Trigonal In2B3AsSb4 from first principles

This crystal was built from In2Ga3AsSb4 (R3m; itself made from GaSb by substitution) by replacing Ga by B.

Structure relaxed by r2SCAN in our DFT code. Relaxed separately: PBEsol (our DFT code) and the machine-learned potential PET-OMat-S.

Computing times, on virtual CPUs of a shared AMD EPYC server
Method | k-points | One run
r2SCAN (our DFT code) | 10×10×10 | 3.1 min on 2 CPUs
r2SCAN (VASP) | 10×10×10 | not given
PBEsol (our DFT code) | 10×10×10 | 3.3 min on 1 CPU
HISS+SOC (our DFT code) | 5×5×5 | 6.4 min on 16 CPUs
HSE06 (our DFT code) | 10×10×10 | 4.4 min on 16 CPUs
PET-OMat-S | n/a | under 1 s on 1 CPU
One run is the wall time to compute the 10-atom cell from scratch, at fixed geometry with those k-points, plus any analysis of its bands, orbitals and charges, which differs between methods.

The density of states is a broadened average over interpolated bands, and can be 20% or more from the value at the Fermi level itself.

Method | Formation energy (eV/atom) | Volume per atom (Å³) | Bulk modulus (GPa) | Density of states at E_F (states/eV per atom)
r2SCAN | 0.289 | 23.11 | n/a | 0.14
PBEsol | 0.371 | 22.58 | n/a | 0.19
PET-OMat-S | 0.356 | 23.33 | 63 | n/a

It has no band gap in r2SCAN. It has none in HSE06 either.

At 0 K, PET-OMat-S finds no imaginary vibration in a supercell of 40 atoms. In r2SCAN it is unstable against its elements.

data_In2B3AsSb4
_symmetry_space_group_name_H-M 'R3m'
_symmetry_Int_Tables_number 160
_cell_length_a 3.968
_cell_length_b 3.968
_cell_length_c 50.844
_cell_angle_alpha 90
_cell_angle_beta 90
_cell_angle_gamma 120
loop_
_atom_site_label
_atom_site_fract_x
_atom_site_fract_y
_atom_site_fract_z
B1 0 0 0.604
B2 0 0 0.7951
B3 0 0 0.4033
As1 0 0 0.6447
In1 0 0 0.0004
In2 0 0 0.2017
Sb1 0 0 0.2567
Sb2 0 0 0.84
Sb3 0 0 0.4481
Sb4 0 0 0.0561